Relaxed structures: Sb2Te3

The amount of Mg in Sb2Te3 was varied, by putting it in place of one Sb atom in cells of 35, 20 and 10 atoms. In each cell the atoms and the lattice relaxed.

Mg substituting for Sb in Sb2Te3 (R-3m), 7.14% Mg, relaxed in r2SCAN+D3(BJ) (VASP):
{"group": "R3", "cell": {"a": 11.263, "c": 30.845}, "sites": [["Mg", "3a", 0, 0, 0.1093], ["Sb", "3a", 0, 0, 0.3166], ["Sb", "9b", 0.0478, 0.807, 0.7789], ["Sb", "9b", 0.0482, 0.8096, 0.9837], ["Sb", "9b", 0.143, 0.4299, 0.3176], ["Sb", "9b", 0.1437, 0.426, 0.1126], ["Te", "3a", 0, 0, 0.5006], ["Te", "3a", 0, 0, 0.7132], ["Te", "3a", 0, 0, 0.9279], ["Te", "9b", 0.0456, 0.8134, 0.1639], ["Te", "9b", 0.0467, 0.8091, 0.3807], ["Te", "9b", 0.0471, 0.8098, 0.5955], ["Te", "9b", 0.1415, 0.4286, 0.5006], ["Te", "9b", 0.1431, 0.4286, 0.9281], ["Te", "9b", 0.1481, 0.4348, 0.7157]]}

Mg substituting for Sb in Sb2Te3 (R-3m), 7.14% Mg, relaxed in PBE+D3(BJ) (VASP):
{"group": "R3", "cell": {"a": 11.231, "c": 29.89}, "sites": [["Mg", "3a", 0, 0, 0.825], ["Sb", "3a", 0, 0, 0.0295], ["Sb", "9b", 0.0481, 0.8093, 0.6963], ["Sb", "9b", 0.0482, 0.8079, 0.4948], ["Sb", "9b", 0.1421, 0.4298, 0.03], ["Sb", "9b", 0.1437, 0.4262, 0.8285], ["Te", "3a", 0, 0, 0.2191], ["Te", "3a", 0, 0, 0.4281], ["Te", "3a", 0, 0, 0.6382], ["Te", "9b", 0.0453, 0.815, 0.8822], ["Te", "9b", 0.0468, 0.8095, 0.3056], ["Te", "9b", 0.0473, 0.8094, 0.0952], ["Te", "9b", 0.1423, 0.4285, 0.2192], ["Te", "9b", 0.1431, 0.4289, 0.6382], ["Te", "9b", 0.1481, 0.435, 0.4301]]}

Mg substituting for Sb in Sb2Te3 (R-3m), 7.14% Mg, relaxed in PBE+D3 (CP2K):
{"group": "R3", "cell": {"a": 11.431, "c": 30.177}, "sites": [["Mg", "3a", 0, 0, 0.7459], ["Sb", "3a", 0, 0, 0.5418], ["Sb", "9b", 0.0457, 0.2364, 0.208], ["Sb", "9b", 0.0514, 0.2409, 0.4099], ["Sb", "9b", 0.141, 0.7153, 0.7435], ["Sb", "9b", 0.1426, 0.7146, 0.5415], ["Te", "3a", 0, 0, 0.1435], ["Te", "3a", 0, 0, 0.3536], ["Te", "3a", 0, 0, 0.9322], ["Te", "9b", 0.0466, 0.2327, 0.8085], ["Te", "9b", 0.0471, 0.2383, 0.0201], ["Te", "9b", 0.0475, 0.2379, 0.5988], ["Te", "9b", 0.1426, 0.7139, 0.143], ["Te", "9b", 0.1433, 0.7139, 0.9316], ["Te", "9b", 0.1465, 0.7124, 0.3563]]}

Mg substituting for Sb in Sb2Te3 (R-3m), 12.5% Mg, relaxed in r2SCAN+D3(BJ) (VASP):
{"group": "R3m", "cell": {"a": 8.486, "c": 30.624}, "sites": [["Mg", "3a", 0, 0, 0.105], ["Sb", "3a", 0, 0, 0.8979], ["Sb", "9b", 0.0041, 0.502, 0.1007], ["Sb", "9b", 0.005, 0.5025, 0.8969], ["Te", "3a", 0, 0, 0.287], ["Te", "3a", 0, 0, 0.4994], ["Te", "3a", 0, 0, 0.7114], ["Te", "9b", 0.0085, 0.5042, 0.7162], ["Te", "9b", 0.1683, 0.3366, 0.6201], ["Te", "9b", 0.1717, 0.3435, 0.8326]]}

Mg substituting for Sb in Sb2Te3 (R-3m), 12.5% Mg, relaxed in PBE+D3(BJ) (VASP):
{"group": "R3m", "cell": {"a": 8.454, "c": 29.78}, "sites": [["Mg", "3a", 0, 0, 0.8966], ["Sb", "3a", 0, 0, 0.1019], ["Sb", "9b", 0.1682, 0.3363, 0.2339], ["Sb", "9b", 0.1691, 0.3382, 0.4344], ["Te", "3a", 0, 0, 0.2923], ["Te", "3a", 0, 0, 0.5004], ["Te", "3a", 0, 0, 0.7087], ["Te", "9b", 0.0038, 0.5019, 0.7096], ["Te", "9b", 0.0096, 0.5048, 0.5014], ["Te", "9b", 0.172, 0.344, 0.6208]]}

Mg substituting for Sb in Sb2Te3 (R-3m), 12.5% Mg, relaxed in PBE+D3 (CP2K):
{"group": "R3m", "cell": {"a": 8.616, "c": 29.978}, "sites": [["Mg", "3a", 0, 0, 0.1016], ["Sb", "3a", 0, 0, 0.8984], ["Sb", "9b", 0.0032, 0.5016, 0.0998], ["Sb", "9b", 0.0049, 0.5025, 0.8989], ["Te", "3a", 0, 0, 0.2904], ["Te", "3a", 0, 0, 0.4997], ["Te", "3a", 0, 0, 0.7089], ["Te", "9b", 0.0062, 0.5031, 0.7128], ["Te", "9b", 0.1684, 0.3369, 0.6231], ["Te", "9b", 0.171, 0.342, 0.8324]]}

Mg substituting for Sb in Sb2Te3 (R-3m), 25% Mg, relaxed in r2SCAN+D3(BJ) (VASP):
10
Lattice="2.1221 3.6755 0 2.1221 -3.6755 0 0 -2.4504 -19.8015" pbc="T T T"
Sb 2.122 -3.676 -18.089
Te 2.122 -1.225 -16.362
Te 2.122 1.225 -13.497
Sb 2.122 -3.676 -11.754
Te 2.122 -1.225 -9.803
Sb 2.122 1.225 -7.73
Te 2.122 -3.676 -6.027
Te 2.122 -1.225 -3.488
Mg 2.122 1.225 -2.131
Te 2.122 -3.676 -0.227

Mg substituting for Sb in Sb2Te3 (R-3m), 25% Mg, relaxed in PBE+D3(BJ) (VASP):
10
Lattice="2.1194 3.671 0 2.1194 -3.671 0 0 -2.4473 -19.2584" pbc="T T T"
Sb 2.119 -3.671 -17.521
Te 2.119 -1.224 -15.787
Te 2.119 1.224 -13.279
Sb 2.119 -3.671 -11.514
Te 2.119 -1.224 -9.573
Sb 2.119 1.224 -7.522
Te 2.119 -3.671 -5.805
Te 2.119 -1.224 -3.429
Mg 2.119 1.224 -2.004
Te 2.119 -3.671 -0.227
